Crystal record: CuZn2O3 (P3m1)

This crystal was modelled from MgZn2O3 (P3m1; itself made from ZnO by substitution) by replacing Mg by Cu.

How was it computed?
We optimised the atoms and lattice with plane-wave LDA in VASP, keeping the symmetry. For comparison we relaxed it with the machine-learned potential MACE-MPA-0.

Computing times, on virtual CPUs of a shared server
Method | k-points | One run
LDA (VASP) | 13×13×5 | not given
r2SCAN (Quantum ESPRESSO) | 13×13×5 | 5.3 min on 8 CPUs
MACE-MPA-0 | n/a | under 1 s on 1 CPU
One run is the wall time to compute the 6-atom cell from scratch, at fixed geometry with those k-points, plus any analysis of its bands, orbitals and charges, which differs between methods.

The density of states is a broadened average over interpolated bands, and can be 20% or more from the value at the Fermi level itself.

What does the calculation predict?
Formation energy (eV/atom): LDA gives −1.343, MACE-MPA-0 gives −1.205
Volume per atom (Å³): LDA gives 11.19, MACE-MPA-0 gives 12.25
Bulk modulus (GPa): MACE-MPA-0 gives 123
Density of states at E_F (states/eV per atom): LDA gives 0.48
Highest phonon at Γ (cm⁻¹): MACE-MPA-0 gives 461

It has no band gap in LDA, and the states at the Fermi level are mainly Cu d and O p.

What is known of its stability?
At 0 K, local-orbital vdW-DF-C09 in the program SIESTA finds no imaginary vibration at the zone centre.

Where are the atoms?
The crystal is trigonal (P3m1). Its primitive cell in JSON:
{"lattice_angstrom": [[3.165, 0.0, 0.0], [-1.5825, 2.741, 0.0], [0.0, 0.0, 7.738]], "species": ["O", "O", "O", "Cu", "Zn", "Zn"], "fractional": [[0.6667, 0.3333, 0.9173], [0.3333, 0.6667, 0.588], [0.0, 0.0, 0.2514], [0.6667, 0.3333, 0.6613], [0.0, 0.0, 0.997], [0.3333, 0.6667, 0.335]]}